Relaxed structures: Ga3AlO6

A uniaxial stress strained Ga3AlO6 along [010]. Positive strain is tensile. Indices refer to the conventional cell of the ordered crystal (Cm). The atoms and the rest of the lattice relaxed, so that the only stress is the imposed one.

Ga3AlO6 (Cm), -1.2% uniaxial strain along [010], relaxed in PBE (VASP):
{"group": "Cm", "cell": {"a": 12.458, "b": 3.02, "c": 5.823, "beta": 103.36}, "sites": [["Al", "2a", 0.0894, 0, 0.7931], ["Ga", "2a", 0.1576, 0.5, 0.3136], ["Ga", "2a", 0.3432, 0, 0.6848], ["Ga", "2a", 0.4101, 0.5, 0.2048], ["O", "2a", 0.0099, 0.5, 0.7478], ["O", "2a", 0.1597, 0, 0.0984], ["O", "2a", 0.1713, 0, 0.5707], ["O", "2a", 0.3257, 0.5, 0.4354], ["O", "2a", 0.3366, 0.5, 0.8913], ["O", "2a", 0.4965, 0, 0.2601]]}

Ga3AlO6 (Cm), -2.4% uniaxial strain along [010], relaxed in PBE (VASP):
{"group": "Cm", "cell": {"a": 12.539, "b": 2.983, "c": 5.821, "beta": 103.23}, "sites": [["Al", "2a", 0.4104, 0.5, 0.207], ["Ga", "2a", 0.0901, 0, 0.7951], ["Ga", "2a", 0.1566, 0.5, 0.3156], ["Ga", "2a", 0.3425, 0, 0.6858], ["O", "2a", 0.0029, 0.5, 0.7395], ["O", "2a", 0.1638, 0, 0.1077], ["O", "2a", 0.1744, 0, 0.5649], ["O", "2a", 0.3287, 0.5, 0.4292], ["O", "2a", 0.3399, 0.5, 0.9025], ["O", "2a", 0.4907, 0, 0.2525]]}

Ga3AlO6 (Cm), -3.6% uniaxial strain along [010], relaxed in PBE (VASP):
{"group": "Cm", "cell": {"a": 12.619, "b": 2.946, "c": 5.82, "beta": 103.12}, "sites": [["Al", "2a", 0.4102, 0.5, 0.2071], ["Ga", "2a", 0.0902, 0, 0.795], ["Ga", "2a", 0.1562, 0.5, 0.3161], ["Ga", "2a", 0.3426, 0, 0.6852], ["O", "2a", 0.0023, 0.5, 0.7392], ["O", "2a", 0.1642, 0, 0.1068], ["O", "2a", 0.1745, 0, 0.5653], ["O", "2a", 0.3287, 0.5, 0.4291], ["O", "2a", 0.3396, 0.5, 0.9035], ["O", "2a", 0.4913, 0, 0.2527]]}

Ga3AlO6 (Cm), -3.6% uniaxial strain along [010], other dimensions held, relaxed in PBE (VASP):
{"group": "Cm", "cell": {"a": 12.377, "b": 2.946, "c": 5.826, "beta": 103.48}, "sites": [["Al", "2a", 0.4085, 0.5, 0.2057], ["Ga", "2a", 0.0921, 0, 0.7969], ["Ga", "2a", 0.1565, 0.5, 0.3154], ["Ga", "2a", 0.3423, 0, 0.6858], ["O", "2a", 0.003, 0.5, 0.7408], ["O", "2a", 0.1668, 0, 0.1082], ["O", "2a", 0.1737, 0, 0.5632], ["O", "2a", 0.3292, 0.5, 0.4308], ["O", "2a", 0.3371, 0.5, 0.9022], ["O", "2a", 0.4907, 0, 0.2509]]}
